Relaxed structures: Sc2InN3

Films of Sc2InN3 with (100) faces were cut to different thicknesses. Each has the bulk's composition, and bare surfaces. Indices refer to the conventional cell of the ordered crystal (C2/m). On the cubic axes of the simpler crystal in which Sc and In aren't told apart, (100) is of the type {110}. The in-plane lattice was held at the bulk's, and all atoms relaxed.

Sc2InN3 (C2/m), relaxed in LDA (VASP):
{"group": "C2/m", "cell": {"a": 10.535, "b": 3.185, "c": 9.04, "beta": 115.7}, "sites": [["In", "4i", 0.1684, 0.5, 0.5883], ["N", "2a", 0, 0, 0], ["N", "2c", 0, 0, 0.5], ["N", "4i", 0.1598, 0.5, 0.3244], ["N", "4i", 0.1662, 0.5, 0.8416], ["Sc", "4i", 0.0003, 0, 0.2482], ["Sc", "4i", 0.1661, 0.5, 0.0808]]}

The (100) surface of Sc2InN3 (C2/m), 4.7 Å film, relaxed in LDA (VASP):
12
Lattice="9.0395 0 0 0 3.185 0 0 0 16.1973" pbc="T T F"
In 6.814 0 6.494
N 0.161 0 6.606
Sc 2.281 0 6.643
N 4.399 0 6.602
N 2.285 1.592 8.099
Sc 4.586 1.592 8.09
N 6.804 1.592 8.099
Sc 9.022 1.592 8.108
N 0.17 0 9.596
Sc 2.288 0 9.555
N 4.408 0 9.591
In 6.795 0 9.703

The (100) surface of Sc2InN3 (C2/m), 9.5 Å film, relaxed in LDA (VASP):
24
Lattice="9.0395 0 0 0 3.185 0 0 0 20.9437" pbc="T T F"
N 0.108 0 6.611
N 4.445 0 6.629
In 6.809 0 6.551
Sc 2.28 0 6.665
N 2.284 1.592 8.014
Sc 4.568 1.592 7.994
Sc 9.036 1.592 7.999
N 6.796 1.592 8.078
N 0.076 0 9.638
Sc 2.307 0 9.742
N 4.474 0 9.726
In 6.783 0 9.739
In 0.071 1.592 11.205
N 2.38 1.592 11.218
Sc 4.547 1.592 11.201
N 6.778 1.592 11.306
N 0.058 0 12.866
Sc 2.286 0 12.949
N 4.57 0 12.93
Sc 6.857 0 12.945
N 2.408 1.592 14.314
Sc 4.573 1.592 14.279
N 6.745 1.592 14.332
In 0.045 1.592 14.393

The (100) surface of Sc2InN3 (C2/m), 14.2 Å film, relaxed in LDA (VASP):
36
Lattice="9.0395 0 0 0 3.185 0 0 0 25.69" pbc="T T F"
In 6.802 0 6.532
N 0.121 0 6.612
N 4.436 0 6.624
Sc 2.285 0 6.663
N 2.284 1.592 8.029
Sc 4.57 1.592 8.008
Sc 9.035 1.592 8.003
N 6.798 1.592 8.074
N 0.068 0 9.642
Sc 2.316 0 9.714
N 4.476 0 9.698
In 6.78 0 9.719
In 0.077 1.592 11.239
N 2.38 1.592 11.241
Sc 4.545 1.592 11.249
N 6.765 1.592 11.338
N 0.049 0 12.845
N 4.569 0 12.845
Sc 6.801 0 12.833
Sc 2.337 0 12.857
N 2.373 1.592 14.352
Sc 4.594 1.592 14.441
N 6.758 1.592 14.45
In 0.021 1.592 14.451
N 0.03 0 16.048
In 2.358 0 15.971
N 4.662 0 15.992
Sc 6.822 0 15.976
N 2.34 1.592 17.616
Sc 0.104 1.592 17.688
Sc 4.568 1.592 17.682
N 6.854 1.592 17.661
Sc 6.853 0 19.027
N 4.702 0 19.066
N 9.017 0 19.078
In 2.336 0 19.158
